Relaxed structures: C12H24N2Te2

In C12H24N2Te2, every N atom was replaced by P, As, Sb or Bi. Each began in the structure of C12H24N2Te2, and the atoms and the lattice relaxed within its symmetry.

C12H24P2Te2 (P-1), relaxed in rVV10 (doubtful: the cells may differ in a second way, such as a distortion that only some of them made, so their differences needn't come from the stated change):
{"group": "P-1", "cell": {"a": 5.544, "b": 5.635, "c": 13.263, "alpha": 100.88, "beta": 91.17, "gamma": 97.55}, "sites": [["C", "2i", 0.0439, 0.4479, 0.0395], ["C", "2i", 0.0475, 0.9239, 0.82], ["C", "2i", 0.1488, 0.8439, 0.6305], ["C", "2i", 0.1624, 0.117, 0.6294], ["C", "2i", 0.2046, 0.7959, 0.7387], ["C", "2i", 0.3257, 0.7274, 0.5552], ["H", "2i", 0.0215, 0.2017, 0.6747], ["H", "2i", 0.0385, 0.2454, 0.3937], ["H", "2i", 0.0956, 0.1236, 0.8337], ["H", "2i", 0.1393, 0.1469, 0.5505], ["H", "2i", 0.1477, 0.1185, 0.2023], ["H", "2i", 0.1756, 0.5983, 0.7365], ["H", "2i", 0.2829, 0.7462, 0.476], ["H", "2i", 0.3214, 0.5327, 0.556], ["H", "2i", 0.3336, 0.9013, 0.9783], ["H", "2i", 0.3421, 0.2145, 0.6603], ["H", "2i", 0.3984, 0.8594, 0.7609], ["H", "2i", 0.4864, 0.1831, 0.4239], ["P", "2i", 0.0833, 0.8486, 0.9467], ["Te", "2i", 0.3701, 0.5736, 0.1325]]}

C12H24As2Te2 (P-1), relaxed in rVV10:
{"group": "P-1", "cell": {"a": 4.658, "b": 6.954, "c": 13.537, "alpha": 82.98, "beta": 88.36, "gamma": 79.23}, "sites": [["As", "2i", 0.1521, 0.7846, 0.0372], ["C", "2i", 0.0166, 0.2474, 0.6409], ["C", "2i", 0.0547, 0.2293, 0.831], ["C", "2i", 0.1478, 0.7435, 0.2586], ["C", "2i", 0.1751, 0.0373, 0.6287], ["C", "2i", 0.1972, 0.6726, 0.4449], ["C", "2i", 0.393, 0.5147, 0.0356], ["H", "2i", 0.0173, 0.9367, 0.6313], ["H", "2i", 0.0856, 0.6739, 0.5175], ["H", "2i", 0.1792, 0.3493, 0.8286], ["H", "2i", 0.1802, 0.344, 0.6392], ["H", "2i", 0.2108, 0.0888, 0.8355], ["H", "2i", 0.2872, 0.8567, 0.2505], ["H", "2i", 0.2902, 0.032, 0.5568], ["H", "2i", 0.2976, 0.6003, 0.2606], ["H", "2i", 0.3063, 0.5205, 0.438], ["H", "2i", 0.3364, 0.9776, 0.6876], ["H", "2i", 0.3673, 0.7631, 0.4452], ["H", "2i", 0.3856, 0.8989, 0.0679], ["Te", "2i", 0.2885, 0.2806, 0.135]]}
